Relaxed structures from a DFT study of interstitial Co in Ga2O3 (R-3c)

They can include metastable forms and reference structures, such as a clean host or a free molecule. Learned potentials proposed many of the starting structures, and made any amorphous part.

A periodic cell (CoGa76O114, charge +1, atomic moments summing to 2 μB), relaxed in r2SCAN:
191
Lattice="7.4783 10.0743 4.4812 12.4638 -1.4392 -4.4812 -4.9855 11.5135 -4.4812" pbc="T T T"
O 8.237 8.503 -7.842
O 5.744 10.188 -7.843
O 8.475 11.495 -7.839
Ga 7.483 10.069 -7.01
Ga 7.473 7.204 -6.431
Ga 4.987 11.486 -6.427
Ga 9.976 11.515 -6.425
O 9.173 4.469 -5.612
O 6.481 5.774 -5.605
O 11.477 5.762 -5.609
O 4.225 7.067 -5.602
O 9.212 7.082 -5.601
O 1.737 8.764 -5.603
O 6.719 8.769 -5.601
O 11.708 8.768 -5.602
O 4.002 10.067 -5.599
O 8.988 10.081 -5.599
O 1.738 11.382 -5.605
O 6.722 11.39 -5.599
O 11.71 11.384 -5.603
O 9.215 13.083 -5.604
O 11.483 14.391 -5.602
O 9.223 15.702 -5.6
O 4.246 13.053 -5.544
O 6.514 14.42 -5.543
Ga 7.425 4.335 -4.782
Ga 12.505 4.356 -4.782
Ga 0.002 8.641 -4.779
Ga 4.982 8.632 -4.774
Ga 9.973 8.654 -4.776
Ga 2.479 12.944 -4.764
Ga 7.493 12.946 -4.76
Ga 12.462 12.953 -4.778
Ga 9.977 17.269 -4.777
Co 9.971 2.879 -4.479
Ga 12.516 1.42 -4.181
Ga 4.967 5.766 -4.187
Ga 9.96 5.813 -4.181
Ga -2.493 10.079 -4.189
Ga 2.489 10.07 -4.187
Ga 7.478 10.07 -4.185
Ga 12.461 10.075 -4.188
Ga 9.976 14.391 -4.186
Ga 12.465 18.689 -4.187
Ga 4.985 14.392 -4.055
O 8.466 -0.005 -3.353
O 10.77 1.286 -3.352
O 8.193 2.982 -3.35
O 13.219 3.015 -3.355
O 5.951 4.323 -3.363
O 10.951 4.367 -3.353
O 3.241 5.629 -3.361
O 8.228 5.622 -3.354
O 13.232 5.637 -3.361
O 0.756 7.328 -3.359
O 5.739 7.325 -3.361
O 10.734 7.349 -3.357
O -1.509 8.645 -3.365
O 3.474 8.637 -3.36
O 8.458 8.635 -3.361
O 13.447 8.64 -3.36
O 0.756 9.946 -3.362
O 5.741 9.941 -3.364
O 10.726 9.95 -3.361
O -1.732 11.642 -3.361
O 3.243 11.639 -3.359
O 8.236 11.639 -3.36
O 13.215 11.642 -3.364
O 0.977 12.953 -3.362
O 10.953 12.952 -3.363
O -1.738 14.263 -3.36
O 8.242 14.258 -3.357
O 13.22 14.261 -3.36
O 10.726 15.96 -3.361
O 15.714 15.956 -3.363
O 8.463 17.27 -3.365
O 13.447 17.262 -3.362
O 10.728 18.576 -3.362
O 5.973 12.942 -3.338
O 3.235 14.261 -3.339
O 5.749 15.971 -3.338
Ga 4.976 2.878 -2.531
Ga 14.962 2.881 -2.534
Ga -2.492 7.226 -2.535
Ga 2.494 7.203 -2.536
Ga 7.474 7.2 -2.534
Ga 12.468 7.205 -2.53
Ga -0.001 11.511 -2.534
Ga 4.98 11.495 -2.54
Ga 9.976 11.515 -2.536
Ga 14.936 11.5 -2.533
Ga 2.478 15.845 -2.541
Ga 7.5 15.835 -2.536
Ga 12.457 15.828 -2.537
Ga 9.969 20.141 -2.534
Ga 9.97 2.879 -2.254
Ga 0.003 8.643 -1.95
Ga 12.458 12.95 -1.951
Ga 4.985 -0.007 -1.944
Ga 2.5 4.318 -1.949
Ga 7.452 4.33 -1.946
Ga 12.487 4.331 -1.947
Ga 4.987 8.629 -1.946
Ga 9.966 8.64 -1.944
Ga 14.953 8.628 -1.949
Ga 2.474 12.946 -1.944
Ga 7.49 12.937 -1.94
Ga -0.005 17.269 -1.946
Ga 4.992 17.288 -1.943
Ga 9.974 17.272 -1.949
O 4.237 1.566 -1.119
O 1.526 2.871 -1.119
O 6.501 2.875 -1.118
O -0.717 4.214 -1.131
O 4.233 4.187 -1.12
O 9.181 4.188 -1.062
O 1.759 5.892 -1.123
O 6.716 5.891 -1.118
O 11.704 5.882 -1.118
O 16.696 5.882 -1.121
O 4.007 7.198 -1.119
O 8.99 7.195 -1.123
O 13.974 7.191 -1.12
O 1.736 8.507 -1.12
O 6.722 8.504 -1.121
O 11.702 8.498 -1.119
O 16.687 8.482 -1.124
O 4.228 10.2 -1.121
O 9.214 10.206 -1.122
O 14.189 10.194 -1.119
O 1.51 11.511 -1.117
O 6.498 11.504 -1.123
O 11.481 11.511 -1.121
O 16.471 11.467 -1.129
O 4.224 12.812 -1.144
O 9.218 12.821 -1.118
O 14.201 12.815 -1.127
O 1.73 14.525 -1.126
O 6.736 14.522 -1.142
O 11.707 14.519 -1.122
O 3.997 15.842 -1.144
O 8.996 15.831 -1.12
O 1.735 17.145 -1.121
O 6.729 17.146 -1.124
O 4.229 18.843 -1.119
O 6.496 20.148 -1.123
Ga 4.985 14.393 -0.424
Ga 2.509 1.426 -0.296
Ga 4.983 5.758 -0.294
Ga 9.972 5.772 -0.281
Ga 17.459 10.019 -0.3
Ga 2.49 10.072 -0.294
Ga 7.48 10.069 -0.297
Ga 12.446 10.063 -0.296
Ga 9.975 14.389 -0.295
Ga 2.494 18.716 -0.296
Ga 4.979 2.88 0.297
Ga 2.509 7.205 0.296
Ga 7.476 7.198 0.294
Ga 12.468 7.196 0.297
Ga 4.985 11.5 0.279
Ga 9.974 11.511 0.292
Ga 14.915 11.476 0.302
Ga 2.479 15.841 0.279
Ga 7.494 15.841 0.282
O 5.737 4.448 1.117
O 3.476 5.758 1.12
O 8.458 5.764 1.122
O 5.742 7.064 1.121
O 10.729 7.069 1.12
O 3.255 8.77 1.12
O 8.233 8.764 1.118
O 13.221 8.763 1.12
O 5.967 10.076 1.121
O 10.948 10.071 1.119
O 3.254 11.388 1.119
O 8.239 11.378 1.116
O 13.197 11.378 1.124
O 5.775 13.083 1.061
O 10.722 13.082 1.12
O 3.456 14.365 1.061
O 8.453 14.394 1.119
O 5.726 15.733 1.061
Ga 4.993 8.632 1.943
Ga 9.967 8.64 1.945
Ga 7.5 12.938 1.946
Ga 4.986 14.395 2.254
Ga 7.482 10.07 2.529
O 6.499 8.636 3.359
O 9.216 9.944 3.359
O 6.727 11.646 3.353

A periodic cell (CoGa76O114, charge +2, atomic moments summing to 2.9 μB), relaxed in r2SCAN:
191
Lattice="7.4783 10.0743 4.4812 12.4638 -1.4392 -4.4812 -4.9855 11.5135 -4.4812" pbc="T T T"
O 8.236 8.503 -7.836
O 5.744 10.22 -7.846
O 8.466 11.497 -7.839
Ga 7.483 10.07 -7.007
Ga 7.472 7.205 -6.434
Ga 4.979 11.48 -6.414
Ga 9.975 11.513 -6.424
O 9.194 4.373 -5.615
O 11.461 5.75 -5.592
O 6.49 5.774 -5.604
O 4.229 7.064 -5.602
O 9.212 7.051 -5.597
O 1.737 8.764 -5.603
O 6.718 8.77 -5.606
O 11.704 8.761 -5.601
O 3.999 10.062 -5.605
O 8.985 10.075 -5.598
O 1.742 11.383 -5.611
O 6.715 11.401 -5.611
O 11.707 11.381 -5.603
O 9.212 13.085 -5.609
O 11.483 14.393 -5.601
O 9.228 15.702 -5.605
O 4.247 13.037 -5.523
O 6.527 14.429 -5.52
Ga 7.418 4.348 -4.79
Ga 12.517 4.355 -4.791
Ga 0.002 8.644 -4.778
Ga 4.982 8.627 -4.774
Ga 9.971 8.648 -4.777
Ga 2.473 12.94 -4.758
Ga 7.498 12.94 -4.755
Ga 12.458 12.953 -4.779
Ga 9.98 17.272 -4.776
Co 9.971 2.879 -4.483
Ga 12.525 1.411 -4.173
Ga 4.971 5.763 -4.184
Ga 9.969 5.823 -4.166
Ga -2.492 10.084 -4.188
Ga 2.489 10.067 -4.186
Ga 7.477 10.065 -4.183
Ga 12.456 10.074 -4.188
Ga 9.979 14.393 -4.184
Ga 12.466 18.695 -4.184
Ga 4.986 14.394 -4.005
O 8.48 0.008 -3.372
O 13.203 3.021 -3.37
O 5.975 4.309 -3.365
O 3.244 5.625 -3.361
O 8.233 5.604 -3.369
O 13.207 5.624 -3.363
O 0.751 7.327 -3.352
O 5.743 7.319 -3.361
O 10.738 7.343 -3.356
O -1.508 8.648 -3.358
O 3.475 8.632 -3.36
O 8.461 8.625 -3.367
O 13.447 8.64 -3.355
O 0.756 9.946 -3.362
O 5.741 9.937 -3.368
O 10.725 9.945 -3.36
O -1.736 11.645 -3.359
O 3.234 11.637 -3.357
O 8.236 11.636 -3.363
O 13.208 11.643 -3.358
O 0.975 12.953 -3.364
O 10.953 12.952 -3.362
O -1.746 14.264 -3.367
O 8.247 14.251 -3.354
O 13.224 14.259 -3.353
O 15.717 15.945 -3.35
O 10.729 15.964 -3.361
O 8.466 17.272 -3.368
O 13.45 17.269 -3.362
O 10.732 18.584 -3.362
O 10.748 1.384 -3.349
O 8.278 2.952 -3.342
O 10.886 4.308 -3.342
O 5.976 12.937 -3.333
O 3.231 14.26 -3.333
O 5.751 15.978 -3.331
Ga 4.977 2.878 -2.526
Ga 14.962 2.879 -2.532
Ga -2.487 7.229 -2.549
Ga 2.493 7.201 -2.536
Ga 7.474 7.199 -2.532
Ga 12.467 7.206 -2.525
Ga -0.004 11.509 -2.537
Ga 4.975 11.486 -2.544
Ga 9.978 11.513 -2.537
Ga 14.926 11.502 -2.548
Ga 7.508 15.834 -2.541
Ga 12.46 15.83 -2.537
Ga 2.474 15.853 -2.545
Ga 9.969 20.143 -2.535
Ga 9.969 2.883 -2.169
Ga 2.5 4.321 -1.952
Ga 14.953 8.628 -1.953
Ga 4.984 -0.004 -1.942
Ga 7.452 4.336 -1.934
Ga 12.495 4.328 -1.933
Ga 0.002 8.641 -1.949
Ga 4.986 8.627 -1.944
Ga 9.967 8.64 -1.941
Ga 2.466 12.947 -1.941
Ga 7.496 12.929 -1.937
Ga 12.459 12.952 -1.949
Ga -0.007 17.272 -1.944
Ga 4.997 17.297 -1.938
Ga 9.977 17.274 -1.945
O 4.222 12.804 -1.151
O 3.994 15.847 -1.15
O 4.233 1.572 -1.118
O 1.503 2.886 -1.116
O 6.514 2.873 -1.129
O -0.801 4.245 -1.14
O 4.234 4.186 -1.124
O 1.754 5.886 -1.122
O 6.714 5.895 -1.124
O 11.697 5.872 -1.129
O 16.696 5.887 -1.121
O 4.002 7.197 -1.12
O 8.988 7.191 -1.129
O 13.973 7.192 -1.124
O 1.729 8.499 -1.113
O 6.721 8.504 -1.12
O 11.708 8.499 -1.117
O 16.683 8.488 -1.125
O 4.224 10.197 -1.118
O 9.218 10.205 -1.12
O 14.211 10.208 -1.117
O 1.506 11.511 -1.113
O 6.495 11.496 -1.127
O 11.489 11.513 -1.12
O 16.535 11.523 -1.14
O 9.221 12.819 -1.113
O 14.218 12.811 -1.112
O 1.725 14.531 -1.128
O 6.742 14.522 -1.149
O 11.716 14.518 -1.114
O 8.998 15.83 -1.117
O 1.735 17.147 -1.119
O 6.739 17.146 -1.126
O 4.229 18.846 -1.113
O 6.494 20.152 -1.121
O 9.166 4.196 -1.036
Ga 4.985 14.391 -0.481
Ga 2.506 1.431 -0.297
Ga 4.979 5.761 -0.294
Ga 9.973 5.782 -0.274
Ga 17.451 10.008 -0.315
Ga 2.485 10.071 -0.296
Ga 7.483 10.068 -0.297
Ga 12.45 10.066 -0.297
Ga 9.979 14.388 -0.296
Ga 2.493 18.718 -0.296
Ga 4.978 2.881 0.298
Ga 2.504 7.203 0.299
Ga 7.474 7.2 0.296
Ga 12.472 7.199 0.299
Ga 4.985 11.488 0.273
Ga 9.977 11.51 0.294
Ga 14.9 11.478 0.311
Ga 2.473 15.845 0.272
Ga 7.499 15.843 0.276
O 5.792 13.074 1.034
O 3.444 14.354 1.037
O 5.724 15.748 1.04
O 5.735 4.451 1.113
O 3.467 5.757 1.121
O 8.463 5.772 1.126
O 5.738 7.065 1.121
O 10.732 7.073 1.118
O 3.247 8.77 1.119
O 8.234 8.765 1.12
O 13.226 8.772 1.114
O 5.968 10.077 1.128
O 10.952 10.074 1.122
O 3.261 11.397 1.129
O 8.242 11.374 1.124
O 13.199 11.385 1.124
O 10.721 13.085 1.127
O 8.442 14.396 1.13
Ga 4.988 8.631 1.942
Ga 9.968 8.643 1.944
Ga 7.504 12.932 1.933
Ga 4.987 14.388 2.164
Ga 7.48 10.071 2.531
O 6.496 8.644 3.367
O 9.212 9.95 3.361
O 6.724 11.666 3.369

A periodic cell (CoGa76O114, charge +4, atomic moments summing to 1 μB), relaxed in r2SCAN:
191
Lattice="7.4783 10.0743 4.4812 12.4638 -1.4392 -4.4812 -4.9855 11.5135 -4.4812" pbc="T T T"
O 8.241 8.495 -7.834
O 5.749 10.256 -7.839
O 8.46 11.505 -7.842
Ga 7.49 10.07 -7.004
Ga 7.464 7.205 -6.436
Ga 4.946 11.436 -6.359
Ga 9.972 11.518 -6.427
O 11.426 5.748 -5.6
O 6.496 5.766 -5.603
O 9.207 7.016 -5.605
O 4.234 7.053 -5.593
O 1.736 8.76 -5.603
O 6.713 8.777 -5.608
O 11.692 8.76 -5.607
O 3.986 10.031 -5.589
O 8.974 10.08 -5.606
O 1.748 11.381 -5.621
O 6.705 11.43 -5.643
O 11.703 11.381 -5.614
O 9.211 13.093 -5.618
O 11.486 14.394 -5.602
O 9.261 15.707 -5.589
O 9.206 4.207 -5.531
O 4.25 13.02 -5.517
O 6.537 14.444 -5.52
Ga 7.379 4.332 -4.779
Ga 12.521 4.392 -4.787
Ga 0.004 8.649 -4.79
Ga 4.984 8.61 -4.756
Ga 9.961 8.653 -4.786
Ga 2.469 12.936 -4.751
Ga 7.502 12.941 -4.751
Ga 12.45 12.952 -4.789
Ga 9.993 17.286 -4.757
Co 9.97 2.88 -4.482
Ga 12.562 1.425 -4.186
Ga 4.963 5.759 -4.177
Ga 9.938 5.855 -4.173
Ga -2.495 10.101 -4.206
Ga 2.486 10.06 -4.174
Ga 7.475 10.057 -4.181
Ga 12.441 10.064 -4.205
Ga 9.984 14.395 -4.173
Ga 12.474 18.692 -4.178
Ga 4.985 14.392 -3.951
O 8.515 0.011 -3.364
O 10.735 1.552 -3.433
O 8.41 2.889 -3.425
O 13.186 3.044 -3.364
O 10.752 4.216 -3.431
O 6.001 4.291 -3.355
O 3.236 5.619 -3.356
O 8.221 5.581 -3.364
O 13.171 5.609 -3.357
O 5.739 7.309 -3.355
O 10.737 7.337 -3.358
O 8.461 8.612 -3.383
O 13.45 8.649 -3.353
O -1.494 8.679 -3.375
O 5.74 9.933 -3.372
O 10.717 9.935 -3.37
O 0.755 9.951 -3.361
O 3.235 11.634 -3.358
O 8.23 11.632 -3.373
O 13.175 11.64 -3.373
O -1.742 11.657 -3.369
O 0.973 12.96 -3.372
O 10.947 12.951 -3.36
O -1.758 14.273 -3.383
O 8.246 14.254 -3.358
O 8.469 17.274 -3.371
O 13.459 17.266 -3.356
O 10.744 18.586 -3.355
O 0.744 7.329 -3.343
O 3.473 8.629 -3.347
O 5.977 12.931 -3.33
O 3.225 14.261 -3.328
O 13.222 14.254 -3.345
O 15.728 15.916 -3.32
O 5.754 15.981 -3.328
O 10.731 15.965 -3.348
Ga -2.455 7.274 -2.606
Ga 14.871 11.507 -2.601
Ga 4.972 2.872 -2.522
Ga 14.972 2.88 -2.527
Ga 2.488 7.202 -2.533
Ga 7.469 7.21 -2.527
Ga 12.465 7.213 -2.522
Ga -0.01 11.516 -2.546
Ga 4.973 11.477 -2.543
Ga 9.973 11.504 -2.55
Ga 7.514 15.837 -2.541
Ga 12.461 15.827 -2.535
Ga 2.468 15.858 -2.544
Ga 9.967 20.132 -2.529
Ga 9.959 2.888 -2.104
Ga 2.505 4.328 -1.955
Ga 14.957 8.623 -1.956
Ga 0.004 8.652 -1.956
Ga 12.448 12.954 -1.956
Ga 4.99 -0.004 -1.947
Ga 12.551 4.324 -1.88
Ga 7.426 4.39 -1.88
Ga 4.978 8.623 -1.934
Ga 9.967 8.637 -1.944
Ga 2.459 12.944 -1.94
Ga 7.5 12.924 -1.938
Ga -0.005 17.28 -1.93
Ga 4.998 17.305 -1.937
Ga 9.981 17.268 -1.934
O 6.541 2.871 -1.158
O 11.677 5.851 -1.16
O 4.219 12.802 -1.152
O 6.746 14.521 -1.152
O 3.993 15.851 -1.152
O 4.242 1.578 -1.125
O 1.477 2.905 -1.127
O 4.242 4.19 -1.126
O -0.934 4.309 -1.057
O 1.745 5.886 -1.121
O 6.694 5.925 -1.107
O 16.703 5.898 -1.111
O 3.989 7.199 -1.11
O 8.984 7.19 -1.137
O 13.97 7.186 -1.127
O 1.714 8.494 -1.098
O 6.718 8.507 -1.121
O 11.712 8.493 -1.124
O 16.686 8.497 -1.123
O 4.218 10.199 -1.11
O 9.222 10.203 -1.135
O 14.248 10.225 -1.122
O 1.502 11.51 -1.109
O 6.498 11.494 -1.126
O 11.497 11.505 -1.128
O 16.667 11.617 -1.051
O 9.223 12.817 -1.111
O 14.234 12.789 -1.119
O 1.724 14.528 -1.124
O 11.727 14.512 -1.099
O 8.998 15.824 -1.109
O 6.736 17.148 -1.124
O 1.739 17.152 -1.109
O 4.231 18.85 -1.109
O 6.497 20.156 -1.135
O 9.143 4.204 -1.03
Ga 4.986 14.392 -0.527
Ga 2.515 1.436 -0.305
Ga 4.963 5.77 -0.273
Ga 9.969 5.787 -0.267
Ga 17.482 9.981 -0.307
Ga 2.477 10.069 -0.298
Ga 7.49 10.062 -0.307
Ga 12.454 10.061 -0.305
Ga 9.983 14.383 -0.298
Ga 2.496 18.726 -0.298
Ga 4.973 2.889 0.3
Ga 2.5 7.212 0.305
Ga 7.47 7.206 0.308
Ga 12.479 7.202 0.3
Ga 14.898 11.442 0.308
Ga 4.99 11.48 0.265
Ga 9.996 11.503 0.275
Ga 2.466 15.843 0.268
Ga 7.503 15.847 0.27
O 5.813 13.065 1.029
O 3.433 14.341 1.038
O 5.72 15.764 1.034
O 5.732 4.454 1.112
O 3.459 5.767 1.128
O 8.459 5.773 1.127
O 5.736 7.067 1.135
O 10.738 7.07 1.11
O 3.244 8.779 1.125
O 8.239 8.762 1.121
O 13.242 8.778 1.097
O 5.975 10.079 1.137
O 10.967 10.072 1.111
O 8.263 11.345 1.106
O 13.21 11.387 1.122
O 10.715 13.083 1.127
O 3.282 11.42 1.16
O 8.414 14.4 1.159
Ga 4.991 8.634 1.945
Ga 9.979 8.645 1.933
Ga 7.53 12.879 1.879
Ga 4.997 14.384 2.101
Ga 7.488 10.061 2.526
O 6.497 8.658 3.383
O 9.217 9.961 3.354
O 6.736 11.69 3.363

A periodic cell (CoGa32O48, charge +5, net moment 2 μB), relaxed in HSE06:
81
Lattice="-4.9855 -8.6352 0 -9.971 0 0 -4.9855 -2.8784 -8.9624" pbc="T T T"
Ga -9.962 -8.66 -8.672
Ga -12.475 -4.314 -8.672
Ga -7.466 -4.301 -8.687
Ga -14.958 -8.634 -8.449
O -9.138 -7.077 -7.95
O -11.521 -5.821 -7.945
O -9.242 -4.378 -7.948
O -8.973 -10.075 -7.845
O -13.923 -10.045 -7.8
O -16.693 -8.818 -7.797
O -11.666 -8.723 -7.786
O -14.245 -7.033 -7.8
O -6.551 -5.739 -7.786
O -14.204 -4.462 -7.848
O -11.693 -2.805 -7.781
O -6.728 -2.733 -7.847
Ga -7.458 -7.256 -7.05
Ga -12.523 -7.183 -7.051
Ga -9.93 -2.829 -7.06
Ga -4.981 -2.878 -7.049
Ga -9.959 -5.759 -6.87
Ga -17.454 -10.088 -6.404
Ga -12.456 -10.079 -6.405
Ga -14.959 -5.749 -6.403
O -15.703 -10.248 -5.599
O -10.733 -10.231 -5.604
O -13.186 -8.483 -5.594
O -8.227 -8.472 -5.58
O -15.974 -7.182 -5.598
O -13.188 -5.917 -5.584
O -5.722 -4.185 -5.605
O -13.462 -2.869 -5.601
O -8.502 -2.891 -5.583
O -10.738 -7.075 -5.531
O -8.429 -5.772 -5.536
O -10.724 -4.446 -5.532
Ga -9.949 -8.724 -4.795
Ga -14.959 -8.636 -4.78
Ga -12.543 -4.297 -4.787
Ga -7.422 -4.257 -4.801
Co -9.97 -5.758 -4.481
Ga -12.518 -7.259 -4.16
Ga -7.398 -7.219 -4.174
Ga -4.982 -2.88 -4.181
Ga -9.991 -2.792 -4.166
O -11.439 -8.625 -3.378
O -6.478 -8.647 -3.361
O -14.218 -7.331 -3.357
O -9.216 -7.07 -3.429
O -11.511 -5.744 -3.425
O -6.752 -5.599 -3.378
O -9.201 -4.44 -3.43
O -3.966 -4.335 -3.363
O -11.713 -3.044 -3.381
O -6.755 -3.033 -3.367
O -9.207 -1.285 -3.357
O -4.237 -1.268 -3.363
Ga -4.982 -5.767 -2.558
Ga -7.485 -1.437 -2.557
Ga -2.486 -1.428 -2.557
Ga -9.981 -5.758 -2.091
Ga -10.01 -8.688 -1.901
Ga -14.959 -8.639 -1.912
Ga -12.482 -4.26 -1.911
Ga -7.418 -4.333 -1.91
O -8.247 -8.711 -1.181
O -13.39 -5.778 -1.175
O -5.695 -4.484 -1.162
O -8.274 -2.793 -1.176
O -3.247 -2.699 -1.165
O -6.017 -1.472 -1.161
O -13.212 -8.784 -1.114
O -5.737 -7.054 -1.113
O -10.968 -1.441 -1.117
O -10.698 -7.138 -1.014
O -8.419 -5.695 -1.016
O -10.802 -4.44 -1.012
Ga -4.982 -2.882 -0.512
Ga -12.474 -7.216 -0.275
Ga -7.466 -7.203 -0.289
Ga -9.978 -2.857 -0.29

A periodic cell (CoGa32O48, charge +4, net moment 1 μB), relaxed in HSE06:
81
Lattice="-4.9855 -8.6352 0 -9.971 0 0 -4.9855 -2.8784 -8.9624" pbc="T T T"
Ga -9.968 -8.66 -8.681
Ga -12.486 -4.309 -8.68
Ga -7.461 -4.304 -8.678
Ga -14.953 -8.635 -8.445
O -9.144 -7.075 -7.947
O -11.527 -5.816 -7.948
O -9.244 -4.384 -7.941
O -13.929 -10.051 -7.8
O -8.974 -10.073 -7.845
O -16.692 -8.819 -7.801
O -11.665 -8.724 -7.785
O -14.245 -7.037 -7.797
O -6.555 -5.742 -7.783
O -14.206 -4.46 -7.843
O -11.691 -2.804 -7.786
O -6.731 -2.736 -7.844
Ga -7.455 -7.255 -7.061
Ga -12.521 -7.19 -7.056
Ga -9.932 -2.832 -7.056
Ga -4.985 -2.878 -7.048
Ga -9.977 -5.763 -6.872
Ga -17.455 -10.091 -6.412
Ga -12.445 -10.076 -6.41
Ga -14.967 -5.743 -6.409
O -15.706 -10.25 -5.597
O -10.728 -10.227 -5.599
O -13.191 -8.486 -5.6
O -8.219 -8.467 -5.587
O -15.976 -7.182 -5.596
O -13.192 -5.915 -5.586
O -5.725 -4.184 -5.595
O -13.461 -2.864 -5.598
O -8.496 -2.889 -5.584
O -10.748 -7.085 -5.536
O -8.456 -5.762 -5.528
O -10.727 -4.434 -5.529
Ga -9.945 -8.718 -4.8
Ga -14.955 -8.639 -4.777
Ga -12.551 -4.296 -4.797
Ga -7.419 -4.253 -4.787
Co -9.97 -5.758 -4.481
Ga -12.521 -7.263 -4.174
Ga -7.389 -7.22 -4.165
Ga -4.985 -2.877 -4.184
Ga -9.995 -2.798 -4.162
O -6.479 -8.652 -3.363
O -11.444 -8.628 -3.377
O -14.216 -7.332 -3.366
O -9.213 -7.082 -3.433
O -11.484 -5.754 -3.433
O -6.749 -5.601 -3.376
O -9.192 -4.431 -3.426
O -3.964 -4.334 -3.365
O -11.721 -3.049 -3.374
O -6.749 -3.03 -3.361
O -9.212 -1.289 -3.363
O -4.234 -1.266 -3.364
Ga -4.973 -5.774 -2.553
Ga -7.495 -1.44 -2.551
Ga -2.485 -1.426 -2.549
Ga -9.964 -5.753 -2.09
Ga -10.008 -8.684 -1.905
Ga -14.955 -8.638 -1.913
Ga -12.485 -4.262 -1.901
Ga -7.419 -4.326 -1.906
O -8.249 -8.712 -1.175
O -13.385 -5.774 -1.179
O -5.696 -4.479 -1.164
O -8.276 -2.792 -1.176
O -3.249 -2.697 -1.161
O -6.012 -1.465 -1.161
O -13.21 -8.78 -1.118
O -5.735 -7.057 -1.119
O -10.966 -1.443 -1.116
O -10.696 -7.132 -1.021
O -8.414 -5.7 -1.014
O -10.796 -4.441 -1.015
Ga -4.987 -2.881 -0.516
Ga -12.48 -7.212 -0.284
Ga -7.455 -7.208 -0.281
Ga -9.973 -2.856 -0.28

A periodic cell (CoGa32O48, charge +3), relaxed in HSE06:
81
Lattice="-4.9855 -8.6352 0 -9.971 0 0 -4.9855 -2.8784 -8.9624" pbc="T T T"
Ga -9.971 -8.655 -8.681
Ga -12.479 -4.308 -8.681
Ga -7.461 -4.309 -8.681
Ga -14.955 -8.636 -8.471
O -9.156 -7.072 -7.932
O -11.518 -5.806 -7.933
O -9.237 -4.393 -7.931
O -13.94 -10.058 -7.804
O -8.979 -10.073 -7.847
O -16.694 -8.803 -7.804
O -11.674 -8.73 -7.795
O -14.233 -7.045 -7.804
O -6.541 -5.747 -7.796
O -14.202 -4.457 -7.846
O -11.694 -2.792 -7.796
O -6.729 -2.74 -7.845
Ga -12.507 -7.189 -7.036
Ga -7.464 -7.238 -7.035
Ga -4.984 -2.879 -7.044
Ga -9.941 -2.846 -7.035
Ga -9.971 -5.758 -6.828
Ga -17.455 -10.088 -6.412
Ga -12.449 -10.076 -6.412
Ga -14.963 -5.747 -6.412
O -15.707 -10.24 -5.595
O -10.727 -10.223 -5.601
O -13.194 -8.49 -5.595
O -8.224 -8.484 -5.593
O -15.967 -7.184 -5.593
O -13.201 -5.911 -5.594
O -5.727 -4.185 -5.6
O -13.456 -2.871 -5.6
O -8.485 -2.883 -5.591
O -10.792 -7.101 -5.539
O -8.394 -5.801 -5.539
O -10.722 -4.375 -5.539
Ga -9.951 -8.698 -4.796
Ga -14.956 -8.637 -4.773
Ga -12.526 -4.306 -4.796
Ga -7.434 -4.271 -4.795
Co -9.97 -5.758 -4.481
Ga -12.506 -7.245 -4.166
Ga -7.414 -7.21 -4.166
Ga -4.984 -2.879 -4.188
Ga -9.989 -2.817 -4.165
O -11.455 -8.633 -3.37
O -6.484 -8.645 -3.361
O -14.213 -7.331 -3.361
O -9.218 -7.14 -3.423
O -11.545 -5.715 -3.423
O -6.738 -5.605 -3.368
O -9.147 -4.415 -3.422
O -3.972 -4.332 -3.368
O -11.716 -3.032 -3.368
O -6.746 -3.026 -3.367
O -9.213 -1.293 -3.36
O -4.233 -1.276 -3.366
Ga -4.977 -5.769 -2.55
Ga -7.491 -1.441 -2.55
Ga -2.485 -1.428 -2.549
Ga -9.97 -5.759 -2.134
Ga -9.999 -8.671 -1.925
Ga -14.956 -8.637 -1.917
Ga -12.477 -4.278 -1.926
Ga -7.435 -4.328 -1.926
O -8.247 -8.724 -1.165
O -13.399 -5.769 -1.166
O -5.708 -4.472 -1.158
O -8.267 -2.787 -1.167
O -3.246 -2.713 -1.157
O -6 -1.459 -1.157
O -13.212 -8.776 -1.116
O -5.739 -7.06 -1.115
O -10.961 -1.443 -1.115
O -10.703 -7.124 -1.03
O -8.423 -5.711 -1.029
O -10.784 -4.444 -1.03
Ga -4.985 -2.881 -0.49
Ga -12.48 -7.207 -0.28
Ga -7.461 -7.208 -0.28
Ga -9.97 -2.861 -0.281
